Relaxed structures: Pd2Au3Sn2

Films of Pd2Au3Sn2 were cut with (001), (010), (100) or (110) faces. Each has the bulk's composition, and bare surfaces. Indices refer to the conventional cell of the ordered crystal (C2/m). The in-plane lattice was held at the bulk's, and all atoms relaxed.

Pd2Au3Sn2 (C2/m), relaxed in WC (SIESTA):
{"group": "C2/m", "cell": {"a": 9.417, "b": 3.47, "c": 7.738, "beta": 91.19}, "sites": [["Au", "2a", 0, 0, 0], ["Au", "4i", 0.2111, 0.5, 0.8597], ["Pd", "4i", 0.1436, 0, 0.5811], ["Sn", "4i", 0.0761, 0.5, 0.31]]}

The (001) surface of Pd2Au3Sn2 (C2/m), 7.7 Å film, relaxed in PBEsol (our DFT code):
7
Lattice="3.4989 0 0 -1.7494 4.6128 0 0 0 19.4612" pbc="T T F"
Sn 1.749 1.776 6.781
Pd 1.749 4.45 7.063
Au 0 2.943 8.66
Au 0 0.331 9.731
Au 1.749 2.332 10.801
Pd 0 0.825 12.399
Sn 0 3.499 12.68

The (001) surface of Pd2Au3Sn2 (C2/m), 7.7 Å film, relaxed in r2SCAN (our DFT code):
7
Lattice="3.548 0 0 -1.774 4.6289 0 0 0 19.4612" pbc="T T F"
Sn 1.774 1.912 6.657
Pd 1.774 4.609 7.063
Au 0 2.937 8.612
Au 0 0.332 9.731
Au 1.774 2.356 10.849
Pd 0 0.685 12.399
Sn 0 3.381 12.804

The (001) surface of Pd2Au3Sn2 (C2/m), 7.7 Å film, relaxed in WC (SIESTA):
7
Lattice="3.4703 0 0 -1.7351 4.7073 0 0 0 19.4612" pbc="T T F"
Sn 1.735 1.672 6.831
Pd 1.735 4.393 7.034
Au 0 3.009 8.677
Au 0 0.338 9.731
Au 1.735 2.374 10.784
Pd 0 0.99 12.427
Sn 0 3.712 12.631

The (010) surface of Pd2Au3Sn2 (C2/m), 8.7 Å film, relaxed in r2SCAN (our DFT code):
35
Lattice="7.8258 -0.0766 0 -0.4922 9.2451 0 0 0 19.9973" pbc="T T F"
Sn 2.482 0.614 6.541
Sn 4.852 8.555 6.541
Au 6.361 2.052 6.551
Au -0.246 4.623 6.615
Au 0.973 7.116 6.551
Pd 3.302 3.178 6.718
Pd 4.032 5.99 6.718
Au 0 0 7.747
Au 0.985 2.542 8.138
Au 6.349 6.627 8.138
Sn 5.27 3.995 8.258
Sn 2.063 5.173 8.258
Pd 4.486 1.258 8.422
Pd 2.847 7.91 8.422
Sn 2.277 0.665 9.999
Au 6.775 1.81 9.999
Pd 3.117 3.265 9.999
Au -0.246 4.623 9.999
Pd 4.217 5.904 9.999
Au 0.559 7.358 9.999
Sn 5.057 8.503 9.999
Pd 4.486 1.258 11.576
Pd 2.847 7.91 11.576
Sn 5.27 3.995 11.739
Sn 2.063 5.173 11.739
Au 0.985 2.542 11.86
Au 6.349 6.627 11.86
Au 0 0 12.25
Pd 3.302 3.178 13.279
Pd 4.032 5.99 13.279
Au 6.361 2.052 13.446
Au -0.246 4.623 13.382
Au 0.973 7.116 13.446
Sn 2.482 0.614 13.457
Sn 4.852 8.555 13.457

The (010) surface of Pd2Au3Sn2 (C2/m), 8.7 Å film, relaxed in WC (SIESTA):
35
Lattice="7.7371 0.0825 0 -0.2978 9.4106 0 0 0 19.9973" pbc="T T F"
Sn 2.37 0.721 6.566
Au 6.463 2.142 6.639
Au -0.149 4.705 6.636
Au 0.976 7.351 6.639
Sn 5.069 8.772 6.566
Pd 3.234 3.329 6.754
Pd 4.205 6.164 6.754
Au 0 0 8.183
Pd 4.448 1.355 8.346
Au 1.01 2.661 8.255
Sn 5.283 4.128 8.251
Sn 2.156 5.365 8.251
Au 6.429 6.832 8.255
Pd 2.991 8.138 8.346
Sn 2.319 0.744 9.999
Au 6.597 2.093 9.999
Pd 3.194 3.387 9.999
Au -0.149 4.705 9.999
Pd 4.245 6.106 9.999
Au 0.842 7.4 9.999
Sn 5.12 8.749 9.999
Pd 4.448 1.355 11.651
Au 1.01 2.661 11.742
Sn 5.283 4.128 11.746
Sn 2.156 5.365 11.746
Au 6.429 6.832 11.742
Pd 2.991 8.138 11.651
Au 0 0 11.814
Pd 3.234 3.329 13.243
Pd 4.205 6.164 13.243
Sn 2.37 0.721 13.431
Au 6.463 2.142 13.359
Au -0.149 4.705 13.361
Au 0.976 7.351 13.359
Sn 5.069 8.772 13.431

The (100) surface of Pd2Au3Sn2 (C2/m), 9.2 Å film, relaxed in PBEsol (our DFT code):
14
Lattice="3.4989 0 0 0 7.7241 0 0 0 21.4861" pbc="T T F"
Au 0 0.668 7.062
Pd 1.749 2.817 7.206
Sn 0 4.919 7.198
Au 1.749 6.781 8.388
Sn 0 2.304 9.208
Pd 1.749 4.334 9.671
Au 0 6.356 10.649
Au 1.749 0.775 10.837
Pd 0 2.797 11.816
Sn 1.749 4.826 12.278
Au 0 0.35 13.098
Sn 1.749 2.212 14.288
Pd 0 4.314 14.28
Au 1.749 6.462 14.424

The (100) surface of Pd2Au3Sn2 (C2/m), 9.2 Å film, relaxed in WC (SIESTA):
14
Lattice="3.4703 0 0 0 7.7371 0 0 0 21.4861" pbc="T T F"
Au 0 0.676 6.91
Pd 1.735 2.818 7.145
Sn 0 4.964 7.13
Au 1.735 6.884 8.408
Sn 0 2.302 9.179
Pd 1.735 4.356 9.627
Au 0 6.345 10.623
Au 1.735 0.798 10.863
Pd 0 2.787 11.859
Sn 1.735 4.84 12.308
Au 0 0.259 13.078
Pd 0 4.325 14.341
Sn 1.735 2.179 14.356
Au 1.735 6.467 14.576

The (110) surface of Pd2Au3Sn2 (C2/m), 9.8 Å film, relaxed in PBEsol (our DFT code):
21
Lattice="7.7241 0.0001 0 -0.1977 4.9294 0 0 0 22.3313" pbc="T T F"
Sn 2.676 0.617 6.853
Au 7.016 1.121 7.439
Au 0.571 3.628 7.495
Sn 5.645 3.429 7.771
Pd 3.152 3.095 8.003
Pd 4.408 0.664 8.981
Au 1.503 1.391 9.261
Au 6.778 4.865 9.953
Pd 4.781 3.065 10.436
Sn 2.29 4.076 10.466
Au 7.526 2.446 11.166
Sn 5.039 0.817 11.866
Pd 2.548 1.828 11.895
Au 0.551 0.028 12.378
Au 5.826 3.501 13.071
Pd 2.921 4.228 13.35
Pd 4.177 1.798 14.328
Sn 1.684 1.464 14.56
Au 6.757 1.264 14.837
Au 0.313 3.771 14.892
Sn 4.652 4.276 15.478

The (110) surface of Pd2Au3Sn2 (C2/m), 9.8 Å film, relaxed in r2SCAN (our DFT code):
21
Lattice="7.8258 -0.0717 0 -0.2461 4.9513 0 0 0 22.3313" pbc="T T F"
Sn 2.726 0.568 6.824
Au 7.041 1.09 7.442
Au 0.509 3.669 7.443
Sn 5.655 3.4 7.754
Pd 3.131 3.061 7.919
Pd 4.432 0.602 8.972
Au 1.506 1.344 9.242
Au 6.778 4.837 9.973
Pd 4.8 3.018 10.422
Sn 2.306 4.041 10.428
Au 7.603 2.386 11.166
Sn 5.074 0.803 11.904
Pd 2.58 1.826 11.91
Au 0.602 0.007 12.358
Au 5.874 3.5 13.089
Pd 2.948 4.243 13.359
Pd 4.249 1.783 14.413
Sn 1.725 1.444 14.577
Au 6.871 1.175 14.888
Au 0.338 3.754 14.889
Sn 4.654 4.276 15.507
